Relaxed structures: ZrO2

One point defect at a time was put into ZrO2: O vacancy; Zr vacancy; Zr interstitial. The perfect cell has 24 atoms. Its lattice was held, and the atoms relaxed.

A neutral O vacancy in ZrO2 (P42/nmc), 24-atom cell, relaxed in PBEsol (GPAW):
23
Lattice="0 7.1525 0 -7.1525 0 0 3.5762 3.5762 5.1653" pbc="T T T"
Zr -3.576 0.023 0.018
Zr -3.576 3.553 0.018
O -3.576 1.788 1.046
O -3.576 5.364 0.974
O 0 1.788 1.064
O 0 5.364 1.052
O -5.378 3.587 1.545
O -1.774 3.587 1.545
O -5.378 7.141 1.545
O -1.774 7.141 1.545
Zr -1.771 5.364 2.558
Zr 1.771 5.364 2.558
Zr -1.743 8.941 2.608
Zr 1.743 8.941 2.608
O -3.576 5.364 3.618
O 0 5.364 3.629
O -3.576 8.941 3.628
O -1.763 3.494 4.123
O 1.763 3.494 4.123
O -1.763 7.235 4.123
O 1.763 7.235 4.123
Zr -3.576 7.174 5.153
Zr -3.576 10.707 5.153

A neutral Zr vacancy in ZrO2 (P42/nmc), 24-atom cell, spin-polarized, relaxed in PBEsol (GPAW):
{"group": "I-4m2", "cell": {"a": 7.152, "c": 10.331}, "sites": [["O", "8i", 0, 0.2156, 0.3926], ["O", "8i", 0, 0.2179, 0.8841], ["O", "8i", 0, 0.261, 0.1254], ["O", "8i", 0, 0.2752, 0.6334], ["Zr", "2d", 0, 0.5, 0.75], ["Zr", "4e", 0, 0, 0.2589], ["Zr", "8g", 0.2487, 0.2487, 0.5]]}

A neutral Zr interstitial in ZrO2 (P42/nmc), 24-atom cell, relaxed in PBEsol (GPAW):
{"group": "I-4m2", "cell": {"a": 7.152, "c": 10.331}, "sites": [["O", "8i", 0, 0.2444, 0.8677], ["O", "8i", 0, 0.2462, 0.3684], ["O", "8i", 0, 0.2564, 0.6201], ["O", "8i", 0, 0.2578, 0.1177], ["Zr", "2a", 0, 0, 0], ["Zr", "2c", 0, 0.5, 0.25], ["Zr", "2d", 0, 0.5, 0.75], ["Zr", "4e", 0, 0, 0.261], ["Zr", "8g", 0.2363, 0.2363, 0.5]]}
